Hf3ZrNbC3N2 (Imm2)

This crystal was built from Hf4NbC3N2 (Imm2; itself made from HfC by substitution) by replacing 25% of the Hf by Zr in an ordered pattern.

VASP relaxed the cell in r2SCAN, with PBE PAW potentials (C, N, Zr_sv, Nb_sv, Hf_pv), a 520 eV cutoff, Gaussian smearing of 0.1 eV. A copy was also relaxed with PBEsol (VASP).

Computing times, on virtual CPUs of a shared Intel Xeon server
Method | k-points | One run
r2SCAN (VASP) | 9×9×9 | not given
r2SCAN (GPAW) | 9×9×9 | 32 min on 8 CPUs
PBEsol (VASP) | 9×9×9 | not given
One run is the wall time to compute the 10-atom cell from scratch, at fixed geometry with those k-points, plus any analysis of its bands, orbitals and charges, which differs between methods.

The formation energy's elemental references include diamond-cubic C. The density of states is a broadened average over interpolated bands, and can be 20% or more from the value at the Fermi level itself.

The crystal is orthorhombic (Imm2). Its primitive cell in JSON:
{"lattice_angstrom": [[-3.25, 0.0, 0.0], [0.0, 4.5503, 0.0], [1.625, -2.2752, -8.0974]], "species": ["C", "C", "C", "N", "N", "Nb", "Zr", "Hf", "Hf", "Hf"], "fractional": [[0.3974, 0.8974, 0.7948], [0.8011, 0.3011, 0.6022], [0.6016, 0.1016, 0.2033], [0.0039, 0.5039, 0.0077], [0.198, 0.698, 0.3961], [0.3967, 0.3967, 0.7933], [0.9989, 0.9989, 0.9978], [0.8023, 0.8023, 0.6047], [0.2017, 0.2017, 0.4034], [0.5983, 0.5983, 0.1967]]}

At 0 K, the machine-learned potential PET-MAD-S 1.6 finds no imaginary vibration in a supercell of 80 atoms. Its r2SCAN energy of mixing from Hf4NbC3N2 and Zr4NbC3N2 in the Imm2 structure is +3 meV/atom.

Method | Formation energy (eV/atom) | Volume per atom (Å³) | Density of states within 0.4 eV of E_F (states/eV per atom)
r2SCAN | −1.434 | 11.98 | 0.25
PBEsol | −1.344 | 11.74 | 0.27

It has no band gap in r2SCAN, and the states at the Fermi level are mainly Hf d and Nb d.